Nb2FeIr (P4/mmm)

This crystal was built from Hf2FeIr (P4/mmm) by replacing Hf by Nb.

Method
PBEsol: plane-wave DFT (VASP), gave the structure
MACE-MPA-0: machine-learned potential, relaxed for itself

Computing times, on virtual CPUs of a shared Intel Xeon server
Method | k-points | One run
PBEsol (VASP) | 9×9×12 | not given
MN15-L (VASP) | 9×9×12 | not given
r2SCAN (Quantum ESPRESSO) | 9×9×12 | 7.6 min on 8 CPUs
MACE-MPA-0 | n/a | under 1 s on 1 CPU
PBEsol+DMFT (w2dynamics) | 14×14×14 | not given
One run is the wall time to compute the 4-atom cell from scratch, at fixed geometry with those k-points, plus any analysis of its bands, orbitals and charges, which differs between methods. DMFT's k-points and times are for primitive cells, which can have fewer atoms, and one run covers its bands and all the iterations of its loop.

The cell's proportions changed by 27% as it relaxed. A machine-learned potential finds that this structure, once disturbed, distorts and gains at least 32 meV per atom. The anisotropy is the energy with the spins across an axis, as a mean over such directions, less that with them along it. Here that axis is the crystal's main axis of symmetry. It is the spin-orbit part alone, with no dipolar or shape energy, for a perfectly ordered crystal at 0 K, from the magnetic force theorem on a finer k-mesh than the one listed (in the first method, 16×16×17). In tests on 17 metals, PBEsol gave the measured sign for 16, but came within a factor of two for only 10. Bulk Nb2FeIr was computed with parallel spins. At its relaxed geometry under PBEsol, the lower of two antiparallel starts ends within 15 meV per magnetic atom, so the true order is left open.

Properties
Method | Formation energy (eV/atom) | Spin moment per atom (μB) | Volume per atom (Å³) | Magnetocrystalline anisotropy (positive for an easy axis), in meV/atom
PBEsol | −0.222 | 0.28 | 14.83 | 0.328
MACE-MPA-0 | −0.175 | n/a | 15.51 | n/a

It has no band gap in PBEsol, and the states at the Fermi level are mainly Fe d and Nb d. With 11×11×15 k-points in place of 9×9×12, PBEsol gives a spin moment per atom of 0.25 μB. With levels on about a quarter more k-points along each axis than its usual fine mesh, PBEsol gives a magnetocrystalline anisotropy (positive for an easy axis) of 0.258 meV/atom. r2SCAN in the program Quantum ESPRESSO disagrees on the spin moment per atom, giving 0.51 μB. MN15-L in the program VASP disagrees on the spin moment per atom, giving 0.50 μB. Dynamical mean-field theory (PBEsol+DMFT in w2dynamics; U = 6.6 eV and J = 0.82 eV on Fe d; U = 3 eV and J = 0.48 eV on Nb d) describes the paramagnet at 600 K. Such results depend on U and J. The paramagnet is a Fermi liquid. It has a mass enhancement of 1.6 and unscreened d moments of up to 0.9 μB.

Stability
At 0 K, PBEsol finds no imaginary vibration at the zone centre, though MACE-MPA-0 finds it unstable, with imaginary vibration in a supercell of 32 atoms (down to 88i cm⁻¹).

Structure
The crystal is tetragonal (P4/mmm). Its primitive cell in JSON:
{"lattice_angstrom": [[3.999, 0.0, 0.0], [0.0, 3.999, 0.0], [0.0, 0.0, 3.7089]], "species": ["Fe", "Nb", "Nb", "Ir"], "fractional": [[0.0, 0.0, 0.0], [0.0, 0.5, 0.5], [0.5, 0.0, 0.5], [0.5, 0.5, 0.0]]}